Relaxed structures: GeSi2N4

In GeSi2N4, one Si atom in 8 (site 2 of 2) was replaced by Al, Ga or Bi. All runs used one cell of 28 atoms, in which the atoms and the lattice relaxed.

Al substituting for Si (site 2 of 2) in GeSi2N4 (P21/m), 1 in 8, spin-polarized, relaxed in PBEsol (VASP):
28
Lattice="0 -5.9572 0 7.824 0 -0.0083 3.9047 2.9786 6.7612" pbc="T T T"
N 5.36 -5.215 0.276
N 5.36 -2.231 0.276
Si 5.341 -3.723 1.191
Si 5.349 -0.745 1.205
Ge 2.255 -3.723 1.555
Ge 2.254 -0.745 1.558
N 1.317 -2.233 2.046
N 1.317 0.744 2.046
N 3.954 -3.723 2.204
N 6.751 -3.723 2.245
N 6.764 -0.745 2.23
N 3.966 -0.745 2.289
Si 7.548 -2.233 2.75
Si 7.548 0.743 2.75
Al 4.196 -3.723 4.028
Si 4.187 -0.745 4.05
N 5.007 -2.164 4.537
N 7.756 -2.22 4.474
N 5.007 0.675 4.537
N 7.756 0.731 4.474
N 10.323 -3.723 4.699
N 10.384 -0.745 4.688
Ge 9.459 -2.238 5.186
Ge 9.459 0.749 5.186
Si 6.384 -2.215 5.546
Si 6.384 0.725 5.546
N 6.423 -0.745 6.494
N 6.395 2.234 6.474

Ga substituting for Si (site 2 of 2) in GeSi2N4 (P21/m), 1 in 8, spin-polarized, relaxed in PBEsol (VASP):
28
Lattice="0 -5.968 0 7.8514 0 -0.0054 3.9209 2.984 6.7645" pbc="T T T"
N 5.382 -5.226 0.277
N 5.382 -2.234 0.277
Si 5.371 -3.73 1.186
Si 5.371 -0.746 1.208
Ge 2.257 -3.73 1.556
Ge 2.267 -0.746 1.562
N 1.323 -2.236 2.045
N 1.323 0.744 2.045
N 3.969 -3.73 2.18
N 6.781 -3.73 2.241
N 6.793 -0.746 2.225
N 3.984 -0.746 2.296
Si 7.578 -2.236 2.749
Si 7.578 0.744 2.749
Ga 4.217 -3.73 4.046
Si 4.191 -0.746 4.06
N 7.78 -2.22 4.474
N 7.78 0.728 4.474
N 5.034 -2.14 4.565
N 5.034 0.648 4.565
N 10.312 -3.73 4.686
N 10.411 -0.746 4.688
Ge 9.479 -2.237 5.188
Ge 9.479 0.745 5.188
Si 6.42 -2.215 5.557
Si 6.42 0.723 5.557
N 6.467 -0.746 6.504
N 6.429 2.238 6.479

Bi substituting for Si (site 2 of 2) in GeSi2N4 (P21/m), 1 in 8, relaxed in PBEsol (VASP):
28
Lattice="0 -6.0845 0 7.8877 0 0.0865 4.0185 3.0423 6.8537" pbc="T T T"
N 5.498 -5.356 0.288
N 5.498 -2.249 0.288
Si 5.447 -3.803 1.131
Si 5.439 -0.761 1.263
Ge 2.259 -3.803 1.6
Ge 2.335 -0.761 1.645
N 4.004 -3.803 2.04
N 1.343 -2.273 2.038
N 1.343 0.752 2.038
N 6.808 -3.803 2.312
N 6.842 -0.761 2.324
N 4.074 -0.761 2.415
Si 7.633 -2.273 2.829
Si 7.633 0.752 2.829
Bi 4.468 -3.803 4.077
Si 4.199 -0.761 4.199
N 10.28 -3.803 4.647
N 7.813 -2.274 4.562
N 7.813 0.753 4.562
N 10.401 -0.761 4.748
N 5.041 -1.995 4.991
N 5.041 0.474 4.991
Ge 9.521 -2.291 5.275
Ge 9.521 0.77 5.275
Si 6.56 -2.23 5.752
Si 6.56 0.709 5.752
N 6.591 2.282 6.626
N 6.723 -0.761 6.668
